Relaxed structures: Ta3NbCr8

In Ta3NbCr8, every Nb atom was replaced by V, Zr or Hf. Each began in the structure of Ta3NbCr8, and the atoms and the lattice relaxed within its symmetry.

Ta3NbCr8 (P-4m2), relaxed in r2SCAN-L (VASP):
{"group": "P-4m2", "cell": {"a": 4.872, "c": 6.904}, "sites": [["Cr", "4j", 0, 0.2496, 0.1255], ["Cr", "4k", 0.2496, 0.5, 0.3755], ["Nb", "1b", 0.5, 0.5, 0], ["Ta", "1d", 0, 0, 0.5], ["Ta", "2g", 0, 0.5, 0.7497]]}

Ta3NbCr8 (P-4m2), relaxed in HSE06 (our DFT code):
{"group": "P-4m2", "cell": {"a": 4.845, "c": 6.889}, "sites": [["Cr", "4j", 0, 0.2497, 0.1255], ["Cr", "4k", 0.2497, 0.5, 0.3755], ["Nb", "1b", 0.5, 0.5, 0], ["Ta", "1d", 0, 0, 0.5], ["Ta", "2g", 0, 0.5, 0.7498]]}

Ta3VCr8 (P-4m2), relaxed in PBEsol (our DFT code):
{"group": "P-4m2", "cell": {"a": 4.809, "c": 6.81}, "sites": [["Cr", "4j", 0, 0.2518, 0.1228], ["Cr", "4k", 0.2515, 0.5, 0.3724], ["Ta", "1d", 0, 0, 0.5], ["Ta", "2g", 0, 0.5, 0.7542], ["V", "1b", 0.5, 0.5, 0]]}

Ta3VCr8 (P-4m2), relaxed in r2SCAN-L (VASP):
{"group": "P-4m2", "cell": {"a": 4.831, "c": 6.844}, "sites": [["Cr", "4j", 0, 0.2519, 0.1227], ["Cr", "4k", 0.2515, 0.5, 0.3722], ["Ta", "1d", 0, 0, 0.5], ["Ta", "2g", 0, 0.5, 0.7542], ["V", "1b", 0.5, 0.5, 0]]}

ZrTa3Cr8 (P-4m2), relaxed in PBEsol (our DFT code):
{"group": "P-4m2", "cell": {"a": 4.881, "c": 6.907}, "sites": [["Cr", "4j", 0, 0.2484, 0.1275], ["Cr", "4k", 0.2491, 0.5, 0.3776], ["Ta", "1d", 0, 0, 0.5], ["Ta", "2g", 0, 0.5, 0.7471], ["Zr", "1b", 0.5, 0.5, 0]]}

ZrTa3Cr8 (P-4m2), relaxed in r2SCAN-L (VASP):
{"group": "P-4m2", "cell": {"a": 4.907, "c": 6.944}, "sites": [["Cr", "4j", 0, 0.2483, 0.1276], ["Cr", "4k", 0.2491, 0.5, 0.3777], ["Ta", "1d", 0, 0, 0.5], ["Ta", "2g", 0, 0.5, 0.747], ["Zr", "1b", 0.5, 0.5, 0]]}

HfTa3Cr8 (P-4m2), relaxed in PBEsol (our DFT code):
{"group": "P-4m2", "cell": {"a": 4.873, "c": 6.894}, "sites": [["Cr", "4j", 0, 0.249, 0.1265], ["Cr", "4k", 0.2496, 0.5, 0.3767], ["Hf", "1b", 0.5, 0.5, 0], ["Ta", "1d", 0, 0, 0.5], ["Ta", "2g", 0, 0.5, 0.7481]]}

HfTa3Cr8 (P-4m2), relaxed in r2SCAN-L (VASP):
{"group": "P-4m2", "cell": {"a": 4.898, "c": 6.928}, "sites": [["Cr", "4j", 0, 0.2491, 0.1265], ["Cr", "4k", 0.2497, 0.5, 0.3767], ["Hf", "1b", 0.5, 0.5, 0], ["Ta", "1d", 0, 0, 0.5], ["Ta", "2g", 0, 0.5, 0.7481]]}

HfTa3Cr8 (P-4m2), relaxed in HSE06 (our DFT code):
{"group": "P-4m2", "cell": {"a": 4.883, "c": 6.892}, "sites": [["Cr", "4j", 0, 0.2492, 0.1267], ["Cr", "4k", 0.2499, 0.5, 0.377], ["Hf", "1b", 0.5, 0.5, 0], ["Ta", "1d", 0, 0, 0.5], ["Ta", "2g", 0, 0.5, 0.7486]]}
